Relaxed structures: Zn2InAl3O8

Biaxial strain was applied to Zn2InAl3O8 in the (010) plane. Positive strain is tensile. Indices refer to the conventional cell of the ordered crystal (Cm). On the hexagonal axes of the simpler crystal in which Al and In aren't told apart, (010) is of the type {11-20}. The atoms and the rest of the lattice relaxed, so that the only stress is the imposed one.

Zn2InAl3O8 (Cm), -1.5% biaxial strain in the (010) plane, relaxed in PBE:
{"group": "Cm", "cell": {"a": 16.988, "b": 3.226, "c": 5.46, "beta": 96.53}, "sites": [["Al", "2a", 0.3215, 0, 0.1135], ["Al", "2a", 0.322, 0.5, 0.6053], ["Al", "2a", 0.493, 0, 0.4966], ["In", "2a", 0.4919, 0.5, 0.9963], ["O", "2a", 0.0515, 0.5, 0.8175], ["O", "2a", 0.052, 0, 0.3749], ["O", "2a", 0.2089, 0, 0.0644], ["O", "2a", 0.2101, 0.5, 0.5675], ["O", "2a", 0.3191, 0, 0.4462], ["O", "2a", 0.3265, 0.5, 0.9462], ["O", "2a", 0.4338, 0.5, 0.6166], ["O", "2a", 0.4345, 0, 0.1773], ["Zn", "2a", 0.1676, 0, 0.393], ["Zn", "2a", 0.1677, 0.5, 0.8848]]}

Zn2InAl3O8 (Cm), -3% biaxial strain in the (010) plane, relaxed in PBE:
{"group": "Cm", "cell": {"a": 16.73, "b": 3.281, "c": 5.377, "beta": 96.53}, "sites": [["Al", "2a", 0.0069, 0.5, 0.5046], ["Al", "2a", 0.1783, 0, 0.3936], ["Al", "2a", 0.1784, 0.5, 0.8852], ["In", "2a", 0.008, 0, 0.0049], ["O", "2a", 0.0651, 0.5, 0.825], ["O", "2a", 0.0664, 0, 0.3863], ["O", "2a", 0.1736, 0, 0.0482], ["O", "2a", 0.1811, 0.5, 0.5479], ["O", "2a", 0.2907, 0, 0.4371], ["O", "2a", 0.2916, 0.5, 0.9407], ["O", "2a", 0.4478, 0.5, 0.6256], ["O", "2a", 0.4489, 0, 0.1829], ["Zn", "2a", 0.3315, 0.5, 0.6052], ["Zn", "2a", 0.3318, 0, 0.1128]]}

Zn2InAl3O8 (Cm), -4.5% biaxial strain in the (010) plane, relaxed in PBE:
{"group": "Cm", "cell": {"a": 16.471, "b": 3.342, "c": 5.293, "beta": 96.53}, "sites": [["Al", "2a", 0.0068, 0.5, 0.5061], ["Al", "2a", 0.1784, 0.5, 0.8835], ["Al", "2a", 0.1786, 0, 0.3922], ["In", "2a", 0.0078, 0, 0.0063], ["O", "2a", 0.0646, 0.5, 0.8281], ["O", "2a", 0.0666, 0, 0.3898], ["O", "2a", 0.1739, 0, 0.0418], ["O", "2a", 0.1813, 0.5, 0.541], ["O", "2a", 0.2915, 0, 0.4425], ["O", "2a", 0.2921, 0.5, 0.9466], ["O", "2a", 0.4475, 0.5, 0.626], ["O", "2a", 0.4492, 0, 0.1831], ["Zn", "2a", 0.3304, 0.5, 0.603], ["Zn", "2a", 0.3311, 0, 0.11]]}

Zn2InAl3O8 (Cm), -4.5% biaxial strain in the (010) plane, other dimensions held, relaxed in PBE:
{"group": "Cm", "cell": {"a": 16.471, "b": 3.179, "c": 5.293, "beta": 96.53}, "sites": [["Al", "2a", 0.0068, 0.5, 0.5038], ["Al", "2a", 0.1783, 0, 0.3946], ["Al", "2a", 0.1785, 0.5, 0.8867], ["In", "2a", 0.0078, 0, 0.0042], ["O", "2a", 0.0655, 0.5, 0.8241], ["O", "2a", 0.0662, 0, 0.3873], ["O", "2a", 0.1732, 0, 0.0513], ["O", "2a", 0.1811, 0.5, 0.5506], ["O", "2a", 0.2907, 0, 0.4349], ["O", "2a", 0.2914, 0.5, 0.9384], ["O", "2a", 0.4477, 0.5, 0.6227], ["O", "2a", 0.4481, 0, 0.1821], ["Zn", "2a", 0.3323, 0, 0.1126], ["Zn", "2a", 0.3323, 0.5, 0.6067]]}
